Relaxed structures: TaMoCN

In TaMoCN, one C atom in 8 was replaced by B or P. All runs used one cell of 32 atoms, in which the atoms and the lattice relaxed.

B substituting for C in TaMoCN (P-3m1), 1 in 8, relaxed in r2SCAN (VASP):
{"group": "P3m1", "cell": {"a": 5.885, "c": 11.552}, "sites": [["B", "1a", 0, 0, 0.1316], ["C", "1c", "2/3", "1/3", 0.8683], ["C", "3d", 0.1673, 0.3345, 0.8697], ["C", "3d", 0.5002, 0.0004, 0.13], ["Mo", "1b", "1/3", "2/3", 0.2469], ["Mo", "1b", "1/3", "2/3", 0.752], ["Mo", "3d", 0.3316, 0.1658, 0.7517], ["Mo", "3d", 0.3396, 0.1698, 0.2491], ["N", "1a", 0, 0, 0.62], ["N", "1c", "2/3", "1/3", 0.3837], ["N", "3d", 0.1665, 0.3329, 0.3801], ["N", "3d", 0.5001, 0.0002, 0.6196], ["Ta", "1b", "1/3", "2/3", 0], ["Ta", "1b", "1/3", "2/3", 0.4998], ["Ta", "3d", 0.3321, 0.1661, 0.5007], ["Ta", "3d", 0.3368, 0.1684, 0.9983]]}

B substituting for C in TaMoCN (P-3m1), 1 in 8, relaxed in PBEsol (VASP):
{"group": "P3m1", "cell": {"a": 5.832, "c": 11.523}, "sites": [["B", "1a", 0, 0, 0.1316], ["C", "1c", "2/3", "1/3", 0.868], ["C", "3d", 0.1671, 0.3343, 0.8692], ["C", "3d", 0.5001, 0.0003, 0.1305], ["Mo", "1b", "1/3", "2/3", 0.2479], ["Mo", "1b", "1/3", "2/3", 0.7511], ["Mo", "3d", 0.3327, 0.1664, 0.7507], ["Mo", "3d", 0.3397, 0.1699, 0.2504], ["N", "1a", 0, 0, 0.6218], ["N", "1c", "2/3", "1/3", 0.3815], ["N", "3d", 0.1665, 0.333, 0.3784], ["N", "3d", 0.5001, 0.0002, 0.6214], ["Ta", "1b", "1/3", "2/3", 0.0002], ["Ta", "1b", "1/3", "2/3", 0.4998], ["Ta", "3d", 0.3321, 0.166, 0.5007], ["Ta", "3d", 0.3369, 0.1685, 0.9981]]}

P substituting for C in TaMoCN (P-3m1), 1 in 8, relaxed in r2SCAN (VASP):
{"group": "P3m1", "cell": {"a": 5.929, "c": 11.613}, "sites": [["C", "1c", "2/3", "1/3", 0.8633], ["C", "3d", 0.0004, 0.5002, 0.1301], ["C", "3d", 0.168, 0.3359, 0.868], ["Mo", "1b", "1/3", "2/3", 0.2494], ["Mo", "1b", "1/3", "2/3", 0.7507], ["Mo", "3d", 0.3276, 0.1638, 0.7499], ["Mo", "3d", 0.3695, 0.1848, 0.2531], ["N", "1a", 0, 0, 0.621], ["N", "1c", "2/3", "1/3", 0.3905], ["N", "3d", 0.1679, 0.3358, 0.3816], ["N", "3d", 0.5002, 0.0005, 0.6188], ["P", "1a", 0, 0, 0.1361], ["Ta", "1b", "1/3", "2/3", 0.0006], ["Ta", "1b", "1/3", "2/3", 0.5006], ["Ta", "3d", 0.3265, 0.1633, 0.501], ["Ta", "3d", 0.3435, 0.1718, 0.9933]]}

P substituting for C in TaMoCN (P-3m1), 1 in 8, relaxed in PBEsol (VASP):
{"group": "P3m1", "cell": {"a": 5.868, "c": 11.597}, "sites": [["C", "1c", "2/3", "1/3", 0.8635], ["C", "3d", 0.0003, 0.5002, 0.1306], ["C", "3d", 0.1678, 0.3356, 0.8674], ["Mo", "1b", "1/3", "2/3", 0.25], ["Mo", "1b", "1/3", "2/3", 0.7499], ["Mo", "3d", 0.3293, 0.1646, 0.7489], ["Mo", "3d", 0.3639, 0.1819, 0.2547], ["N", "1a", 0, 0, 0.622], ["N", "1c", "2/3", "1/3", 0.3874], ["N", "3d", 0.1674, 0.3348, 0.3801], ["N", "3d", 0.5001, 0.0002, 0.6211], ["P", "1a", 0, 0, 0.1347], ["Ta", "1b", "1/3", "2/3", 0.0004], ["Ta", "1b", "1/3", "2/3", 0.5004], ["Ta", "3d", 0.3293, 0.1647, 0.5014], ["Ta", "3d", 0.3432, 0.1716, 0.9929]]}
